Relaxed structures: Na2Ta4O11

In Na2Ta4O11, every Na atom was replaced by Li or Ag. Each began in the structure of Na2Ta4O11, and the atoms and the lattice relaxed within its symmetry.

Li2Ta4O11 (R-3c), relaxed in r2SCAN (VASP):
{"group": "R-3c", "cell": {"a": 6.228, "c": 36.636}, "sites": [["Li", "12c", 0, 0, 0.1472], ["O", "12c", 0, 0, 0.0932], ["O", "18e", 0, 0.2441, 0.75], ["O", "36f", 0.0455, 0.4374, 0.1977], ["Ta", "6b", 0, 0, 0], ["Ta", "18e", 0, 0.3585, 0.25]]}

Li2Ta4O11 (R-3c), relaxed in PBEsol (VASP):
{"group": "R-3c", "cell": {"a": 6.212, "c": 36.665}, "sites": [["Li", "12c", 0, 0, 0.1476], ["O", "12c", 0, 0, 0.0934], ["O", "18e", 0, 0.2454, 0.75], ["O", "36f", 0.046, 0.4373, 0.1977], ["Ta", "6b", 0, 0, 0], ["Ta", "18e", 0, 0.3605, 0.25]]}

Ag2Ta4O11 (R-3c), relaxed in r2SCAN (VASP):
{"group": "R-3c", "cell": {"a": 6.223, "c": 37.008}, "sites": [["Ag", "12c", 0, 0, 0.1705], ["O", "12c", 0, 0, 0.0931], ["O", "18e", 0, 0.2481, 0.25], ["O", "36f", 0.0346, 0.277, 0.031], ["Ta", "6b", 0, 0, 0], ["Ta", "18e", 0, 0.3633, 0.75]]}

Ag2Ta4O11 (R-3c), relaxed in PBEsol (VASP):
{"group": "R-3c", "cell": {"a": 6.192, "c": 37.063}, "sites": [["Ag", "12c", 0, 0, 0.1699], ["O", "12c", 0, 0, 0.0936], ["O", "18e", 0, 0.2505, 0.25], ["O", "36f", 0.0334, 0.2775, 0.0309], ["Ta", "6b", 0, 0, 0], ["Ta", "18e", 0, 0.3652, 0.75]]}

Ag2Ta4O11 (R-3c), held on the lattice of Na2Ta4O11, relaxed in r2SCAN (VASP):
{"group": "R-3c", "cell": {"a": 6.222, "c": 36.73}, "sites": [["Ag", "12c", 0, 0, 0.1709], ["O", "12c", 0, 0, 0.093], ["O", "18e", 0, 0.2477, 0.75], ["O", "36f", 0.0358, 0.2785, 0.5307], ["Ta", "6b", 0, 0, 0], ["Ta", "18e", 0, 0.3629, 0.25]]}

Ag2Ta4O11 (R-3c), held on the lattice of Na2Ta4O11, relaxed in PBEsol (VASP):
{"group": "R-3c", "cell": {"a": 6.203, "c": 36.792}, "sites": [["Ag", "12c", 0, 0, 0.1702], ["O", "12c", 0, 0, 0.0933], ["O", "18e", 0, 0.2496, 0.75], ["O", "36f", 0.0353, 0.279, 0.5307], ["Ta", "6b", 0, 0, 0], ["Ta", "18e", 0, 0.3645, 0.25]]}
